Relaxed structures: Ta2Mo

In Ta2Mo, every Ta atom was replaced by Zr or Hf. Each began in the structure of Ta2Mo, and the atoms and the lattice relaxed within its symmetry.

Ta2Mo (P-3m1), relaxed in PBEsol (our DFT code):
{"group": "P-3m1", "cell": {"a": 4.568, "c": 5.559}, "sites": [["Mo", "2d", "1/3", "2/3", 0.6702], ["Ta", "1a", 0, 0, 0], ["Ta", "1b", 0, 0, 0.5], ["Ta", "2d", "1/3", "2/3", 0.1735]]}

Ta2Mo (P-3m1), relaxed in BEEF-vdW (VASP):
{"group": "P-3m1", "cell": {"a": 4.624, "c": 5.636}, "sites": [["Mo", "2d", "1/3", "2/3", 0.6712], ["Ta", "1a", 0, 0, 0], ["Ta", "1b", 0, 0, 0.5], ["Ta", "2d", "1/3", "2/3", 0.1742]]}

Zr2Mo (P-3m1), relaxed in PBEsol (our DFT code):
{"group": "P-3m1", "cell": {"a": 4.695, "c": 6.046}, "sites": [["Mo", "2d", "1/3", "2/3", 0.68], ["Zr", "1a", 0, 0, 0], ["Zr", "1b", 0, 0, 0.5], ["Zr", "2d", "1/3", "2/3", 0.1939]]}

Zr2Mo (P-3m1), relaxed in BEEF-vdW (VASP):
{"group": "P-3m1", "cell": {"a": 4.778, "c": 6.114}, "sites": [["Mo", "2d", "1/3", "2/3", 0.682], ["Zr", "1a", 0, 0, 0], ["Zr", "1b", 0, 0, 0.5], ["Zr", "2d", "1/3", "2/3", 0.195]]}

Zr2Mo (P-3m1), relaxed in r2SCAN (our DFT code):
{"group": "P-3m1", "cell": {"a": 4.755, "c": 6.116}, "sites": [["Mo", "2d", "1/3", "2/3", 0.6831], ["Zr", "1a", 0, 0, 0], ["Zr", "1b", 0, 0, 0.5], ["Zr", "2d", "1/3", "2/3", 0.1966]]}

Zr2Mo (P-3m1), relaxed in HSE06 (our DFT code):
{"group": "P-3m1", "cell": {"a": 4.752, "c": 6.104}, "sites": [["Mo", "2d", "1/3", "2/3", 0.6863], ["Zr", "1a", 0, 0, 0], ["Zr", "1b", 0, 0, 0.5], ["Zr", "2d", "1/3", "2/3", 0.198]]}

Hf2Mo (P-3m1), unstable to distortion according to a learned potential, relaxed in BEEF-vdW (VASP):
{"group": "P-3m1", "cell": {"a": 4.766, "c": 6.004}, "sites": [["Hf", "1a", 0, 0, 0], ["Hf", "1b", 0, 0, 0.5], ["Hf", "2d", "1/3", "2/3", 0.1967], ["Mo", "2d", "1/3", "2/3", 0.6881]]}

Hf2Mo (P-3m1), unstable to distortion according to a learned potential, relaxed in r2SCAN (our DFT code):
{"group": "P-3m1", "cell": {"a": 4.74, "c": 5.999}, "sites": [["Hf", "1a", 0, 0, 0], ["Hf", "1b", 0, 0, 0.5], ["Hf", "2d", "1/3", "2/3", 0.1979], ["Mo", "2d", "1/3", "2/3", 0.6883]]}

Hf2Mo (P-3m1), unstable to distortion according to a learned potential, relaxed in HSE06 (our DFT code):
{"group": "P-3m1", "cell": {"a": 4.742, "c": 6.05}, "sites": [["Hf", "1a", 0, 0, 0], ["Hf", "1b", 0, 0, 0.5], ["Hf", "2d", "1/3", "2/3", 0.202], ["Mo", "2d", "1/3", "2/3", 0.689]]}

Zr2Mo (P-3m1), held on the lattice of Ta2Mo, relaxed in PBEsol (our DFT code):
{"group": "P-3m1", "cell": {"a": 4.568, "c": 5.559}, "sites": [["Mo", "2d", "1/3", "2/3", 0.6757], ["Zr", "1a", 0, 0, 0], ["Zr", "1b", 0, 0, 0.5], ["Zr", "2d", "1/3", "2/3", 0.1838]]}

Zr2Mo (P-3m1), held on the lattice of Ta2Mo, relaxed in BEEF-vdW (VASP):
{"group": "P-3m1", "cell": {"a": 4.624, "c": 5.636}, "sites": [["Mo", "2d", "1/3", "2/3", 0.6784], ["Zr", "1a", 0, 0, 0], ["Zr", "1b", 0, 0, 0.5], ["Zr", "2d", "1/3", "2/3", 0.1854]]}

Zr2Mo (P-3m1), held on the lattice of Ta2Mo, relaxed in r2SCAN (our DFT code):
{"group": "P-3m1", "cell": {"a": 4.6, "c": 5.596}, "sites": [["Mo", "2d", "1/3", "2/3", 0.679], ["Zr", "1a", 0, 0, 0], ["Zr", "1b", 0, 0, 0.5], ["Zr", "2d", "1/3", "2/3", 0.1858]]}

Zr2Mo (P-3m1), held on the lattice of Ta2Mo, relaxed in HSE06 (our DFT code):
{"group": "P-3m1", "cell": {"a": 4.59, "c": 5.606}, "sites": [["Mo", "2d", "1/3", "2/3", 0.6817], ["Zr", "1a", 0, 0, 0], ["Zr", "1b", 0, 0, 0.5], ["Zr", "2d", "1/3", "2/3", 0.188]]}
